Relaxed structures: Cu2CdGeTe4

Biaxial strain was applied to Cu2CdGeTe4 in the (001) plane. Positive strain is tensile. The atoms and the rest of the lattice relaxed, so that the only stress is the imposed one.

Cu2CdGeTe4 (I-4), relaxed in vdW-DF2 (VASP):
{"group": "I-4", "cell": {"a": 6.4, "c": 12.821}, "sites": [["Cd", "2b", 0, 0, 0.5], ["Cu", "2a", 0, 0, 0], ["Cu", "2d", 0, 0.5, 0.75], ["Ge", "2c", 0, 0.5, 0.25], ["Te", "8g", 0.2272, 0.2381, 0.8717]]}

Cu2CdGeTe4 (I-4), -1.5% biaxial strain in the (001) plane, relaxed in r2SCAN (VASP):
{"group": "I-4", "cell": {"a": 6.033, "c": 12.482}, "sites": [["Cd", "2b", 0, 0, 0.5], ["Cu", "2a", 0, 0, 0], ["Cu", "2d", 0, 0.5, 0.75], ["Ge", "2c", 0, 0.5, 0.25], ["Te", "8g", 0.2271, 0.2369, 0.8706]]}

Cu2CdGeTe4 (I-4), -1.5% biaxial strain in the (001) plane, relaxed in PBEsol (Quantum ESPRESSO):
{"group": "I-4", "cell": {"a": 5.992, "c": 12.411}, "sites": [["Cd", "2b", 0, 0, 0.5], ["Cu", "2a", 0, 0, 0], ["Cu", "2d", 0, 0.5, 0.75], ["Ge", "2c", 0, 0.5, 0.25], ["Te", "8g", 0.2251, 0.2387, 0.8712]]}

Cu2CdGeTe4 (I-4), -1.5% biaxial strain in the (001) plane, relaxed in vdW-DF2 (VASP):
{"group": "I-4", "cell": {"a": 6.304, "c": 13.053}, "sites": [["Cd", "2b", 0, 0, 0.5], ["Cu", "2a", 0, 0, 0], ["Cu", "2d", 0, 0.5, 0.75], ["Ge", "2c", 0, 0.5, 0.25], ["Te", "8g", 0.2264, 0.2386, 0.8714]]}

Cu2CdGeTe4 (I-4), -3% biaxial strain in the (001) plane, relaxed in r2SCAN (VASP):
{"group": "I-4", "cell": {"a": 5.941, "c": 12.698}, "sites": [["Cd", "2b", 0, 0, 0.5], ["Cu", "2a", 0, 0, 0], ["Cu", "2d", 0, 0.5, 0.75], ["Ge", "2c", 0, 0.5, 0.25], ["Te", "8g", 0.2264, 0.2376, 0.8703]]}

Cu2CdGeTe4 (I-4), -3% biaxial strain in the (001) plane, relaxed in PBEsol (Quantum ESPRESSO):
{"group": "I-4", "cell": {"a": 5.901, "c": 12.636}, "sites": [["Cd", "2b", 0, 0, 0.5], ["Cu", "2a", 0, 0, 0], ["Cu", "2d", 0, 0.5, 0.75], ["Ge", "2c", 0, 0.5, 0.25], ["Te", "8g", 0.2245, 0.2391, 0.871]]}

Cu2CdGeTe4 (I-4), -3% biaxial strain in the (001) plane, relaxed in vdW-DF2 (VASP):
{"group": "I-4", "cell": {"a": 6.208, "c": 13.279}, "sites": [["Cd", "2b", 0, 0, 0.5], ["Cu", "2a", 0, 0, 0], ["Cu", "2d", 0, 0.5, 0.75], ["Ge", "2c", 0, 0.5, 0.25], ["Te", "8g", 0.2256, 0.2393, 0.8712]]}

Cu2CdGeTe4 (I-4), -4.5% biaxial strain in the (001) plane, relaxed in r2SCAN (VASP):
{"group": "I-4", "cell": {"a": 5.849, "c": 12.915}, "sites": [["Cd", "2b", 0, 0, 0.5], ["Cu", "2a", 0, 0, 0], ["Cu", "2d", 0, 0.5, 0.75], ["Ge", "2c", 0, 0.5, 0.25], ["Te", "8g", 0.2257, 0.2383, 0.8701]]}

Cu2CdGeTe4 (I-4), -4.5% biaxial strain in the (001) plane, relaxed in PBEsol (Quantum ESPRESSO):
{"group": "I-4", "cell": {"a": 5.81, "c": 12.862}, "sites": [["Cd", "2b", 0, 0, 0.5], ["Cu", "2a", 0, 0, 0], ["Cu", "2d", 0, 0.5, 0.75], ["Ge", "2c", 0, 0.5, 0.25], ["Te", "8g", 0.224, 0.2395, 0.8707]]}

Cu2CdGeTe4 (I-4), -4.5% biaxial strain in the (001) plane, relaxed in vdW-DF2 (VASP):
{"group": "I-4", "cell": {"a": 6.112, "c": 13.505}, "sites": [["Cd", "2b", 0, 0, 0.5], ["Cu", "2a", 0, 0, 0], ["Cu", "2d", 0, 0.5, 0.75], ["Ge", "2c", 0, 0.5, 0.25], ["Te", "8g", 0.2248, 0.2401, 0.8709]]}

Cu2CdGeTe4 (I-4), -4.5% biaxial strain in the (001) plane, other dimensions held, relaxed in r2SCAN (VASP):
{"group": "I-4", "cell": {"a": 5.849, "c": 12.264}, "sites": [["Cd", "2b", 0, 0, 0.5], ["Cu", "2a", 0, 0, 0], ["Cu", "2d", 0, 0.5, 0.75], ["Ge", "2c", 0, 0.5, 0.25], ["Te", "8g", 0.2259, 0.2377, 0.8706]]}

Cu2CdGeTe4 (I-4), -4.5% biaxial strain in the (001) plane, other dimensions held, relaxed in PBEsol (Quantum ESPRESSO):
{"group": "I-4", "cell": {"a": 5.81, "c": 12.179}, "sites": [["Cd", "2b", 0, 0, 0.5], ["Cu", "2a", 0, 0, 0], ["Cu", "2d", 0, 0.5, 0.75], ["Ge", "2c", 0, 0.5, 0.25], ["Te", "8g", 0.2245, 0.2392, 0.8712]]}

Cu2CdGeTe4 (I-4), -4.5% biaxial strain in the (001) plane, other dimensions held, relaxed in vdW-DF2 (VASP):
{"group": "I-4", "cell": {"a": 6.112, "c": 12.82}, "sites": [["Cd", "2b", 0, 0, 0.5], ["Cu", "2a", 0, 0, 0], ["Cu", "2d", 0, 0.5, 0.75], ["Ge", "2c", 0, 0.5, 0.25], ["Te", "8g", 0.2255, 0.2391, 0.8713]]}
